Hf4AlP (P4/mcc)

The starting structure is a calculated one from the Alexandria database (agm005880783).

The geometry is from r2SCAN (our DFT code, 500 eV cutoff) under symmetry constraints. Single-point runs followed with the hybrid HSE06 (our DFT code). Values from PBEsol (our DFT code) and the machine-learned potential PET-OMAD-S follow a separate relaxation.

Computing times, on virtual CPUs of a shared AMD EPYC server
Method | k-points | One run
r2SCAN (our DFT code) | 5×5×7 | 72 s on 1 CPU
r2SCAN (VASP) | 5×5×7 | not given
PBEsol (our DFT code) | 5×5×7 | 43 s on 1 CPU
r2SCAN+SOC (our DFT code) | 5×5×7 | 1.8 min on 2 CPUs
MVS (VASP) | 5×5×7 | not given
HSE06 (our DFT code) | 5×5×7 | 73 s on 12 CPUs
PET-OMAD-S | n/a | under 1 s on 1 CPU
One run is the wall time to compute the 12-atom cell from scratch, at fixed geometry with those k-points, plus any analysis of its bands, orbitals and charges, which differs between methods.

The formation energy's elemental references include orthorhombic P. HSE06 tends to make a metal's bands too wide and its moments too large, so a GGA is often nearer to measurement. The density of states is a broadened average over interpolated bands, and can be 20% or more from the value at the Fermi level itself.

data_Hf4AlP
_symmetry_space_group_name_H-M 'P4/mcc'
_symmetry_Int_Tables_number 124
_cell_length_a 6.536
_cell_length_b 6.536
_cell_length_c 5.29
_cell_angle_alpha 90
_cell_angle_beta 90
_cell_angle_gamma 90
loop_
_atom_site_label
_atom_site_fract_x
_atom_site_fract_y
_atom_site_fract_z
Al1 0 0 0.25
P1 0.5 0.5 0.25
Hf1 0.1642 0.3529 0

Formation energy (eV/atom): r2SCAN gives −0.709, PBEsol gives −0.687, PET-OMAD-S gives −0.677
Volume per atom (Å³): r2SCAN gives 18.83, PBEsol gives 18.41, PET-OMAD-S gives 18.48
Bulk modulus (GPa): PBEsol gives 137, PET-OMAD-S gives 117
Density of states within 0.4 eV of E_F (states/eV per atom): r2SCAN gives 0.56, HSE06 gives 0.43, PBEsol gives 0.63
Shear modulus (GPa): PBEsol gives 86, PET-OMAD-S gives 67
Debye temperature from elasticity (K): PBEsol gives 340, PET-OMAD-S gives 302
Highest phonon at Γ (cm⁻¹): PBEsol gives 410, PET-OMAD-S gives 387

It has no band gap in r2SCAN, and the states at the Fermi level are mainly Hf d. It has none in HSE06 either.

At 0 K, PBEsol finds no imaginary vibration at the zone centre.